Crystal record: TlAuS2 (Cmcm)

TlAuS2 was built from RbAuS2 (Cmcm) by replacing Rb by K, then replacing K by Tl.

The geometry is from HSE06 (VASP, 450 eV cutoff) under symmetry constraints. Values from r2SCAN (VASP) and the machine-learned potential PET-OMat-S follow a separate relaxation.

Computing times, on virtual CPUs of a shared Intel Xeon server
Method | k-points | One run
HSE06 (VASP) | 4×4×3 | not given
r2SCAN (VASP) | 5×5×4 | not given
rSCAN (VASP) | 5×5×4 | not given
TASK (GPAW) | 5×5×4 | 6.6 min on 2 CPUs
PBE0 (VASP) | 3×3×2 | not given
PET-OMat-S | n/a | under 1 s on 1 CPU
One run is the wall time to compute the 8-atom cell from scratch, at fixed geometry with those k-points, plus any analysis of its bands, orbitals and charges, which differs between methods. Semilocal runs correct the energies, forces and stresses of HSE06 (VASP) for a coarse k-mesh, and a single run's time leaves them out.

The cell's proportions changed by 24% as it relaxed. Spin-orbit coupling is left out of the properties listed below, though the crystal holds Tl. The formation energy's elemental references include the S8 molecule. The HSE06 k-mesh is coarse, which can put its gap about 0.05 eV off. A review of the runs doubts the band gap from PBE0 (VASP), as the step to a band edge, which was taken from another method's bands, may not hold here.

The crystal is orthorhombic (Cmcm). Its primitive cell in JSON:
{"lattice_angstrom": [[2.4791, -7.1278, 0.0], [2.4791, 7.1278, 0.0], [0.0, 0.0, 6.9744]], "species": ["S", "S", "S", "S", "Tl", "Tl", "Au", "Au"], "fractional": [[0.6102, 0.3898, 0.006], [0.3898, 0.6102, 0.994], [0.3898, 0.6102, 0.506], [0.6102, 0.3898, 0.494], [0.8071, 0.1929, 0.75], [0.1929, 0.8071, 0.25], [0.5032, 0.4968, 0.75], [0.4968, 0.5032, 0.25]]}

Band gap (eV): HSE06 gives 1.27, r2SCAN gives 0.49
Formation energy (eV/atom): HSE06 gives −0.159, r2SCAN gives −0.223, PET-OMat-S gives −0.190
Volume per atom (Å³): HSE06 gives 30.81, r2SCAN gives 28.93, PET-OMat-S gives 31.35
Harmonic-mean electron mass (m_e): r2SCAN gives 0.403

In HSE06 the gap is indirect. TASK in the program GPAW disagrees on the harmonic-mean electron mass, giving 0.573 m_e. PBE0 typically makes a semiconductor's gap 0.5 eV too wide. The hybrid PBE0 in the program VASP disagrees on the band gap, giving 1.77 eV.

At 0 K, PET-OMat-S finds a vibration that is very soft or unstable.